Relaxed structures: W3Mo3Pt2

In W3Mo3Pt2, one Pt atom in 8 (next to 4 Mo and 8 W) was replaced by Ga or Pd. All runs used one cell of 32 atoms, in which the atoms and the lattice relaxed.

W3Mo3Pt2 (P4mm), relaxed in r2SCAN+SOC:
{"group": "P4mm", "cell": {"a": 3.951, "c": 7.931}, "sites": [["Mo", "1b", 0.5, 0.5, 0.5017], ["Mo", "2c", 0, 0.5, 0.7495], ["Pt", "1a", 0, 0, 0.0013], ["Pt", "1a", 0, 0, 0.4982], ["W", "1b", 0.5, 0.5, 0.9987], ["W", "2c", 0, 0.5, 0.2506]]}

Ga substituting for Pt (next to 4 Mo and 8 W) in W3Mo3Pt2 (P4mm), 1 in 8, relaxed in r2SCAN:
{"group": "I4mm", "cell": {"a": 7.909, "c": 15.82}, "sites": [["Ga", "2a", 0, 0, 0.0007], ["Mo", "8c", 0.2498, 0.2498, 0.7493], ["Mo", "8d", 0, 0.25, 0.1255], ["Mo", "8d", 0, 0.251, 0.6243], ["Pt", "2a", 0, 0, 0.2517], ["Pt", "2a", 0, 0, 0.4992], ["Pt", "2a", 0, 0, 0.7489], ["Pt", "4b", 0, 0.5, 0.2505], ["Pt", "4b", 0, 0.5, 0.4994], ["W", "8c", 0.2488, 0.2488, 0.0006], ["W", "8d", 0, 0.2492, 0.8745], ["W", "8d", 0, 0.2508, 0.3756]]}

Ga substituting for Pt (next to 4 Mo and 8 W) in W3Mo3Pt2 (P4mm), 1 in 8, relaxed in PBEsol:
{"group": "I4mm", "cell": {"a": 7.871, "c": 15.73}, "sites": [["Ga", "2a", 0, 0, 0.001], ["Mo", "8c", 0.2498, 0.2498, 0.7491], ["Mo", "8d", 0, 0.2501, 0.1257], ["Mo", "8d", 0, 0.2508, 0.6245], ["Pt", "2a", 0, 0, 0.2513], ["Pt", "2a", 0, 0, 0.4996], ["Pt", "2a", 0, 0, 0.7489], ["Pt", "4b", 0, 0.5, 0.2502], ["Pt", "4b", 0, 0.5, 0.4997], ["W", "8c", 0.2491, 0.2491, 0.0007], ["W", "8d", 0, 0.2494, 0.8743], ["W", "8d", 0, 0.2506, 0.3754]]}

Ga substituting for Pt (next to 4 Mo and 8 W) in W3Mo3Pt2 (P4mm), 1 in 8, relaxed in r2SCAN+SOC:
{"group": "I4mm", "cell": {"a": 7.907, "c": 15.818}, "sites": [["Ga", "2a", 0, 0, 0.0008], ["Mo", "8c", 0.2497, 0.2497, 0.7492], ["Mo", "8d", 0, 0.25, 0.1256], ["Mo", "8d", 0, 0.2509, 0.6244], ["Pt", "2a", 0, 0, 0.2519], ["Pt", "2a", 0, 0, 0.4992], ["Pt", "2a", 0, 0, 0.749], ["Pt", "4b", 0, 0.5, 0.2505], ["Pt", "4b", 0, 0.5, 0.4995], ["W", "8c", 0.2489, 0.2489, 0.0005], ["W", "8d", 0, 0.2493, 0.8745], ["W", "8d", 0, 0.2509, 0.3755]]}

Pd substituting for Pt (next to 4 Mo and 8 W) in W3Mo3Pt2 (P4mm), 1 in 8, relaxed in r2SCAN:
{"group": "I4mm", "cell": {"a": 7.907, "c": 15.847}, "sites": [["Mo", "8c", 0.25, 0.25, 0.7493], ["Mo", "8d", 0, 0.2497, 0.1251], ["Mo", "8d", 0, 0.25, 0.6251], ["Pd", "2a", 0, 0, 0.9996], ["Pt", "2a", 0, 0, 0.251], ["Pt", "2a", 0, 0, 0.4993], ["Pt", "2a", 0, 0, 0.7506], ["Pt", "4b", 0, 0.5, 0.2509], ["Pt", "4b", 0, 0.5, 0.4994], ["W", "8c", 0.2497, 0.2497, 0.0005], ["W", "8d", 0, 0.2495, 0.8749], ["W", "8d", 0, 0.25, 0.3748]]}

Pd substituting for Pt (next to 4 Mo and 8 W) in W3Mo3Pt2 (P4mm), 1 in 8, relaxed in PBEsol:
{"group": "I4mm", "cell": {"a": 7.867, "c": 15.76}, "sites": [["Mo", "8c", 0.25, 0.25, 0.749], ["Mo", "8d", 0, 0.2497, 0.1252], ["Mo", "8d", 0, 0.25, 0.6252], ["Pd", "2a", 0, 0, 0.9998], ["Pt", "2a", 0, 0, 0.2506], ["Pt", "2a", 0, 0, 0.4996], ["Pt", "2a", 0, 0, 0.7503], ["Pt", "4b", 0, 0.5, 0.2506], ["Pt", "4b", 0, 0.5, 0.4997], ["W", "8c", 0.2496, 0.2496, 0.0008], ["W", "8d", 0, 0.2495, 0.8749], ["W", "8d", 0, 0.25, 0.3747]]}

Pd substituting for Pt (next to 4 Mo and 8 W) in W3Mo3Pt2 (P4mm), 1 in 8, relaxed in r2SCAN+SOC:
{"group": "I4mm", "cell": {"a": 7.904, "c": 15.848}, "sites": [["Mo", "8c", 0.25, 0.25, 0.2491], ["Mo", "8d", 0, 0.2498, 0.1252], ["Mo", "8d", 0, 0.25, 0.6252], ["Pd", "2a", 0, 0, 0.9996], ["Pt", "2a", 0, 0, 0.251], ["Pt", "2a", 0, 0, 0.4994], ["Pt", "2a", 0, 0, 0.7507], ["Pt", "4b", 0, 0.5, 0.251], ["Pt", "4b", 0, 0.5, 0.4993], ["W", "8c", 0.2498, 0.2498, 0.0006], ["W", "8d", 0, 0.2496, 0.8749], ["W", "8d", 0, 0.2499, 0.3747]]}
